Relaxed structures: Sc3Rh2Al

Films of Sc3Rh2Al were cut with (110) or (101) faces. Each has the bulk's composition, and bare surfaces. Indices refer to the conventional cell of the ordered crystal (P4/mmm). On the cubic axes of the simpler crystal in which Al and Rh aren't told apart, (110) is of the type {110} and (101) is of the type {310}. The in-plane lattice was held at the bulk's, and all atoms relaxed.

The (101) surface of Sc3Rh2Al (P4/mmm), 12.3 Å film, relaxed in r2SCAN:
24
Lattice="10.4495 0 0 0 3.2493 0 0 0 24.2659" pbc="T T F"
Sc 6.318 0 6.608
Rh 1.139 1.625 6.851
Al 3.956 1.625 6.989
Sc 9.567 0 7.496
Rh 7.39 1.625 8.441
Sc 2.088 0 8.567
Sc 5.308 0 9.486
Rh 10.395 1.625 9.57
Sc 8.327 0 10.555
Al 3.175 1.625 10.756
Sc 0.865 0 11.536
Rh 6.342 1.625 11.599
Sc 4.491 0 12.73
Rh 9.464 1.625 12.667
Al 2.181 1.625 13.51
Sc 7.479 0 13.711
Rh 5.411 1.625 14.696
Sc 0.049 0 14.78
Sc 3.269 0 15.699
Rh 8.416 1.625 15.824
Sc 6.239 0 16.77
Al 1.4 1.625 17.277
Rh 4.217 1.625 17.415
Sc 9.488 0 17.658

The (101) surface of Sc3Rh2Al (P4/mmm), 12.3 Å film, relaxed in PBEsol:
24
Lattice="10.3406 0 0 0 3.2281 0 0 0 24.2659" pbc="T T F"
Sc 6.275 0 6.64
Rh 1.155 1.614 6.885
Al 3.912 1.614 7.025
Sc 9.472 0 7.515
Rh 7.321 1.614 8.469
Sc 2.069 0 8.603
Sc 5.266 0 9.491
Rh 10.284 1.614 9.579
Sc 8.246 0 10.569
Al 3.164 1.614 10.758
Sc 0.865 0 11.535
Rh 6.272 1.614 11.605
Sc 4.435 0 12.731
Rh 9.369 1.614 12.661
Al 2.137 1.614 13.508
Sc 7.396 0 13.697
Rh 5.357 1.614 14.687
Sc 0.035 0 14.775
Sc 3.231 0 15.663
Rh 8.32 1.614 15.797
Sc 6.169 0 16.751
Al 1.388 1.614 17.241
Rh 4.146 1.614 17.381
Sc 9.367 0 17.626
